Relaxed structures: Zr4CN3

Biaxial strain was applied to Zr4CN3 in the (0001) plane. Positive strain is tensile. Indices refer to the conventional cell of the ordered crystal (R-3m). On the cubic axes of the simpler crystal in which C and N aren't told apart, (0001) is of the type {111}. The atoms and the rest of the lattice relaxed, so that the only stress is the imposed one.

Zr4CN3 (R-3m), -2.4% biaxial strain in the (0001) plane, relaxed in PBEsol (VASP):
{"group": "R-3m", "cell": {"a": 3.165, "c": 32.344}, "sites": [["C", "3a", 0, 0, 0], ["N", "3b", 0, 0, 0.5], ["N", "6c", 0, 0, 0.2488], ["Zr", "6c", 0, 0, 0.1257], ["Zr", "6c", 0, 0, 0.3748]]}

Zr4CN3 (R-3m), -1.2% biaxial strain in the (0001) plane, relaxed in PBEsol (VASP):
{"group": "R-3m", "cell": {"a": 3.204, "c": 32.058}, "sites": [["C", "3a", 0, 0, 0], ["N", "3b", 0, 0, 0.5], ["N", "6c", 0, 0, 0.2487], ["Zr", "6c", 0, 0, 0.1258], ["Zr", "6c", 0, 0, 0.3748]]}

Zr4CN3 (R-3m), +1.2% biaxial strain in the (0001) plane, relaxed in PBEsol (VASP):
{"group": "R-3m", "cell": {"a": 3.282, "c": 31.493}, "sites": [["C", "3a", 0, 0, 0], ["N", "3b", 0, 0, 0.5], ["N", "6c", 0, 0, 0.2486], ["Zr", "6c", 0, 0, 0.1257], ["Zr", "6c", 0, 0, 0.375]]}

Zr4CN3 (R-3m), +2.4% biaxial strain in the (0001) plane, relaxed in PBEsol (VASP):
{"group": "R-3m", "cell": {"a": 3.321, "c": 31.231}, "sites": [["C", "3a", 0, 0, 0], ["N", "3b", 0, 0, 0.5], ["N", "6c", 0, 0, 0.2485], ["Zr", "6c", 0, 0, 0.1257], ["Zr", "6c", 0, 0, 0.3751]]}

Zr4CN3 (R-3m), +2.4% biaxial strain in the (0001) plane, other dimensions held, relaxed in PBEsol (VASP):
{"group": "R-3m", "cell": {"a": 3.321, "c": 31.77}, "sites": [["C", "3a", 0, 0, 0], ["N", "3b", 0, 0, 0.5], ["N", "6c", 0, 0, 0.2485], ["Zr", "6c", 0, 0, 0.1257], ["Zr", "6c", 0, 0, 0.3749]]}
